Relaxed structures: K2TaNbO6

In K2TaNbO6, every Nb atom was replaced by V, Sb or Bi. Each began in the structure of K2TaNbO6, and the atoms and the lattice relaxed within its symmetry.

K2TaVO6 (Fm-3m), held on the lattice of K2TaNbO6, relaxed in PBEsol:
{"group": "Fm-3m", "cell": {"a": 7.972}, "sites": [["K", "8c", 0.25, 0.25, 0.25], ["O", "24e", 0, 0, 0.2442], ["Ta", "4b", 0, 0, 0.5], ["V", "4a", 0, 0, 0]]}
